Relaxed structures: ZnHfP2

Hydrostatic pressure was applied to ZnHfP2. The atoms and the lattice relaxed at each pressure.

ZnHfP2 (R3m), at 1 GPa, relaxed in PBE (VASP):
{"group": "R3m", "cell": {"a": 4.04, "c": 19.232}, "sites": [["Hf", "3a", 0, 0, 0.506], ["P", "3a", 0, 0, 0.1218], ["P", "3a", 0, 0, 0.6323], ["Zn", "3a", 0, 0, 0.99]]}

ZnHfP2 (R3m), at 2 GPa, relaxed in PBE (VASP):
{"group": "R3m", "cell": {"a": 4.022, "c": 19.124}, "sites": [["Hf", "3a", 0, 0, 0.4939], ["P", "3a", 0, 0, 0.3672], ["P", "3a", 0, 0, 0.8787], ["Zn", "3a", 0, 0, 0.0102]]}

ZnHfP2 (R3m), at 4 GPa, relaxed in PBE (VASP):
{"group": "R3m", "cell": {"a": 3.989, "c": 18.928}, "sites": [["Hf", "3a", 0, 0, 0.4937], ["P", "3a", 0, 0, 0.3661], ["P", "3a", 0, 0, 0.8795], ["Zn", "3a", 0, 0, 0.0107]]}
